Relaxed structures: WRu2

Films of WRu2 with (001) faces were cut to different thicknesses. Each has the bulk's composition, and bare surfaces. The in-plane lattice was held at the bulk's, and all atoms relaxed.

WRu2 (I41/amd), relaxed in PBEsol:
{"group": "I4_1/amd", "origin": 2, "cell": {"a": 3.806, "c": 23.45}, "sites": [["Ru", "8e", 0, 0.25, 0.1258], ["Ru", "8e", 0, 0.25, 0.7927], ["W", "8e", 0, 0.25, 0.2956]]}

The (001) surface of WRu2 (I41/amd), 5.9 Å film, relaxed in r2SCAN:
6
Lattice="3.8157 0 0 0 3.8157 0 0 0 16.8592" pbc="T T F"
Ru 0 0 6.516
W 1.908 1.908 6.614
Ru 1.908 0 8.43
Ru 0 1.908 8.43
W 1.908 1.908 10.245
Ru 0 0 10.343

The (001) surface of WRu2 (I41/amd), 5.9 Å film, relaxed in PBEsol:
6
Lattice="3.8055 0 0 0 3.8055 0 0 0 16.8592" pbc="T T F"
Ru 0 0 6.529
W 1.903 1.903 6.617
Ru 1.903 0 8.43
Ru 0 1.903 8.429
W 1.903 1.903 10.242
Ru 0 0 10.33

The (001) surface of WRu2 (I41/amd), 11.7 Å film, relaxed in r2SCAN:
12
Lattice="3.8157 0 0 0 3.8157 0 0 0 22.7217" pbc="T T F"
Ru 0 0 6.47
W 1.908 1.908 6.646
Ru 1.908 0 8.409
Ru 0 1.908 8.389
W 1.908 1.908 10.314
Ru 0 0 10.35
W 1.908 0 12.408
Ru 0 1.908 12.372
Ru 0 0 14.333
Ru 1.908 1.908 14.313
W 1.908 0 16.075
Ru 0 1.908 16.252

The (001) surface of WRu2 (I41/amd), 11.7 Å film, relaxed in PBEsol:
12
Lattice="3.8055 0 0 0 3.8055 0 0 0 22.7217" pbc="T T F"
Ru 0 0 6.509
W 1.903 1.903 6.666
Ru 1.903 0 8.43
Ru 0 1.903 8.412
W 1.903 1.903 10.324
Ru 0 0 10.359
W 1.903 0 12.398
Ru 0 1.903 12.363
Ru 0 0 14.31
Ru 1.903 1.903 14.292
W 1.903 0 16.055
Ru 0 1.903 16.213

The (001) surface of WRu2 (I41/amd), 17.6 Å film, relaxed in r2SCAN:
18
Lattice="3.8157 0 0 0 3.8157 0 0 0 28.5843" pbc="T T F"
Ru 0 0 6.455
W 1.908 1.908 6.621
Ru 1.908 0 8.387
Ru 0 1.908 8.363
Ru 0 0 10.322
W 1.908 1.908 10.294
Ru 0 1.908 12.343
W 1.908 0 12.424
Ru 0 0 14.313
Ru 1.908 1.908 14.271
W 1.908 0 16.16
Ru 0 1.908 16.242
W 0 0 18.291
Ru 1.908 1.908 18.263
Ru 1.908 0 20.197
Ru 0 1.908 20.222
W 0 0 21.964
Ru 1.908 1.908 22.129

The (001) surface of WRu2 (I41/amd), 17.6 Å film, relaxed in PBEsol:
18
Lattice="3.8055 0 0 0 3.8055 0 0 0 28.5843" pbc="T T F"
Ru 0 0 6.516
W 1.903 1.903 6.664
Ru 1.903 0 8.431
Ru 0 1.903 8.41
W 1.903 1.903 10.325
Ru 0 0 10.354
W 1.903 0 12.432
Ru 0 1.903 12.356
Ru 0 0 14.312
Ru 1.903 1.903 14.272
W 1.903 0 16.152
Ru 0 1.903 16.228
Ru 1.903 1.903 18.23
W 0 0 18.26
Ru 1.903 0 20.153
Ru 0 1.903 20.174
W 0 0 21.92
Ru 1.903 1.903 22.068
